Relaxed structures: BiI

A uniaxial stress strained BiI along [100]. Positive strain is tensile. The atoms and the rest of the lattice relaxed, so that the only stress is the imposed one.

BiI (C2/m), +0.75% uniaxial strain along [100], relaxed in PBE+D3(BJ) (VASP):
{"group": "C2/m", "cell": {"a": 14.667, "b": 4.362, "c": 10.477, "beta": 109.39}, "sites": [["Bi", "4i", 0.1748, 0, 0.9839], ["Bi", "4i", 0.2024, 0, 0.288], ["I", "4i", 0.042, 0.5, 0.2216], ["I", "4i", 0.1364, 0, 0.6148]]}

BiI (C2/m), +1.5% uniaxial strain along [100], relaxed in PBE+D3(BJ) (VASP):
{"group": "C2/m", "cell": {"a": 14.776, "b": 4.354, "c": 10.469, "beta": 109.73}, "sites": [["Bi", "4i", 0.1751, 0, 0.9835], ["Bi", "4i", 0.2032, 0, 0.2884], ["I", "4i", 0.0433, 0.5, 0.2218], ["I", "4i", 0.136, 0, 0.6145]]}

BiI (C2/m), +2.25% uniaxial strain along [100], relaxed in PBE+D3(BJ) (VASP):
{"group": "C2/m", "cell": {"a": 14.886, "b": 4.345, "c": 10.466, "beta": 110.11}, "sites": [["Bi", "4i", 0.1753, 0, 0.983], ["Bi", "4i", 0.2038, 0, 0.2885], ["I", "4i", 0.0444, 0.5, 0.2215], ["I", "4i", 0.1357, 0, 0.6139]]}

BiI (C2/m), +2.25% uniaxial strain along [100], other dimensions held, relaxed in PBE+D3(BJ) (VASP):
{"group": "C2/m", "cell": {"a": 14.885, "b": 4.372, "c": 10.506, "beta": 109.39}, "sites": [["Bi", "4i", 0.1758, 0, 0.9836], ["Bi", "4i", 0.2025, 0, 0.287], ["I", "4i", 0.0442, 0.5, 0.2215], ["I", "4i", 0.1383, 0, 0.6156]]}
